Relaxed structures: Ge2ZrTiO6

In Ge2ZrTiO6, every Ti atom was replaced by Si, Nb or Hf. Each began in the structure of Ge2ZrTiO6, and the atoms and the lattice relaxed within its symmetry.

Ge2ZrTiO6 (Amm2), unstable to distortion according to a learned potential, relaxed in r2SCAN (VASP):
{"group": "Amm2", "cell": {"a": 7.718, "b": 5.702, "c": 6.058}, "sites": [["Ge", "4c", 0.2355, 0, 0.9005], ["O", "4c", 0.235, 0, 0.5886], ["O", "4d", 0, 0.2372, 0.8206], ["O", "4e", 0.5, 0.2295, 0.7995], ["Ti", "2a", 0, 0, 0.4913], ["Zr", "2b", 0.5, 0, 0.5039]]}

Ge2ZrSiO6 (Amm2), unstable to distortion according to a learned potential, relaxed in PBE (VASP):
{"group": "Amm2", "cell": {"a": 7.099, "b": 5.747, "c": 6.466}, "sites": [["Ge", "4c", 0.2276, 0, 0.899], ["O", "4c", 0.2104, 0, 0.589], ["O", "4d", 0, 0.2469, 0.3424], ["O", "4e", 0.5, 0.2403, 0.7942], ["Si", "2a", 0, 0, 0.4684], ["Zr", "2b", 0.5, 0, 0.4963]]}

Ge2ZrNbO6 (Amm2), unstable to distortion according to a learned potential, relaxed in PBE (VASP):
{"group": "Amm2", "cell": {"a": 8.288, "b": 5.775, "c": 5.903}, "sites": [["Ge", "4c", 0.268, 0, 0.8972], ["Nb", "2a", 0, 0, 0.5314], ["O", "4c", 0.2521, 0, 0.5722], ["O", "4d", 0, 0.2402, 0.8257], ["O", "4e", 0.5, 0.2201, 0.7985], ["Zr", "2b", 0.5, 0, 0.4955]]}

Ge2ZrHfO6 (Amm2), unstable to distortion according to a learned potential, relaxed in PBE (VASP):
{"group": "Amm2", "cell": {"a": 8.079, "b": 5.81, "c": 6.109}, "sites": [["Ge", "4c", 0.2477, 0, 0.8996], ["Hf", "2a", 0, 0, 0.5084], ["O", "4c", 0.248, 0, 0.5869], ["O", "4d", 0, 0.2296, 0.807], ["O", "4e", 0.5, 0.2284, 0.8065], ["Zr", "2b", 0.5, 0, 0.5055]]}

Ge2ZrHfO6 (Amm2), held on the lattice of Ge2ZrTiO6, relaxed in r2SCAN (VASP):
{"group": "Amm2", "cell": {"a": 7.719, "b": 5.701, "c": 6.058}, "sites": [["Ge", "4c", 0.2487, 0, 0.9044], ["Hf", "2a", 0, 0, 0.5026], ["O", "4c", 0.2483, 0, 0.5948], ["O", "4d", 0, 0.2274, 0.8044], ["O", "4e", 0.5, 0.2247, 0.8029], ["Zr", "2b", 0.5, 0, 0.4984]]}

Ge2ZrHfO6 (Amm2), held on the lattice of Ge2ZrTiO6, relaxed in PBE (VASP):
{"group": "Amm2", "cell": {"a": 7.761, "b": 5.731, "c": 6.178}, "sites": [["Ge", "4c", 0.2491, 0, 0.9032], ["Hf", "2a", 0, 0, 0.5036], ["O", "4c", 0.2487, 0, 0.5936], ["O", "4d", 0, 0.2296, 0.8047], ["O", "4e", 0.5, 0.2274, 0.8038], ["Zr", "2b", 0.5, 0, 0.4997]]}
